Trigonal Sc2HfN2 from first principles

The starting structure is a calculated one from the Alexandria database (agm003400172).

How was it computed?
We optimised the atoms and lattice with plane-wave r2SCAN+D3(BJ) in our DFT code, keeping the symmetry. We then ran RPA@r2SCAN (VASP) on the result. For comparison we relaxed it with the hybrid HSE06+D3(BJ) (our DFT code) and rVV10 (our DFT code).

Computing times, on virtual CPUs of a shared AMD EPYC server
Method | k-points | One run
r2SCAN+D3(BJ) (our DFT code) | 12×12×12 | 56 s on 1 CPU
r2SCAN+D3(BJ) (VASP) | 12×12×12 | not given
rVV10 (our DFT code) | 12×12×12 | 39 s on 1 CPU
r2SCAN+rVV10+SOC (our DFT code) | 12×12×12 | 81 s on 2 CPUs
M06-SX (VASP) | 7×7×7 | not given
HSE06+D3(BJ) (our DFT code) | 11×11×11 | 42 s on 8 CPUs
RPA@r2SCAN (VASP) | n/a | not given
One run is the wall time to compute the 5-atom cell from scratch, at fixed geometry with those k-points, plus any analysis of its bands, orbitals and charges, which differs between methods. The RPA's time for a cell covers about twenty starts of its program, on the primitive cell and several k-meshes, which count as one run.

The RPA's numerical error is about 5 meV per atom in a crystal with a clear gap and 15 in one without, or at times three times that, so it doesn't resolve smaller differences. HSE06+D3(BJ) (our DFT code): In tests on layered crystals, this functional made a layer's own lattice about 1% too small, and put the layers about 3% too close. HSE06+D3(BJ) tends to make a metal's bands too wide and its moments too large, so a GGA is often nearer to measurement. The density of states is a broadened average over interpolated bands, and can be 20% or more from the value at the Fermi level itself.

Where are the atoms?
data_Sc2HfN2
_symmetry_space_group_name_H-M 'R-3m'
_symmetry_Int_Tables_number 166
_cell_length_a 3.202
_cell_length_b 3.202
_cell_length_c 23.629
_cell_angle_alpha 90
_cell_angle_beta 90
_cell_angle_gamma 120
loop_
_atom_site_label
_atom_site_fract_x
_atom_site_fract_y
_atom_site_fract_z
N1 0 0 0.3881
Sc1 0 0 0.227
Hf1 0 0 0

What does the calculation predict?
Property | r2SCAN+D3(BJ) | HSE06+D3(BJ) | rVV10 | RPA@r2SCAN
Formation energy (eV/atom) | −1.739 | −1.728 | −1.538 | −1.563
Volume per atom (Å³) | 13.99 | 13.58 | 14.44 | n/a
Bulk modulus (GPa) | n/a | n/a | 140 | n/a
Density of states at E_F (states/eV per atom) | 0.52 | 0.41 | 0.57 | n/a
Shear modulus (GPa) | n/a | n/a | 49 | n/a
Highest phonon at Γ (cm⁻¹) | 520 | 543 | 487 | n/a

It has no band gap in r2SCAN+D3(BJ), and the states at the Fermi level are mainly Sc d. It has none in HSE06+D3(BJ) either.

What is known of its stability?
At 0 K, r2SCAN+D3(BJ) finds no imaginary vibration at the zone centre, though HSE06+D3(BJ) finds it unstable against strain.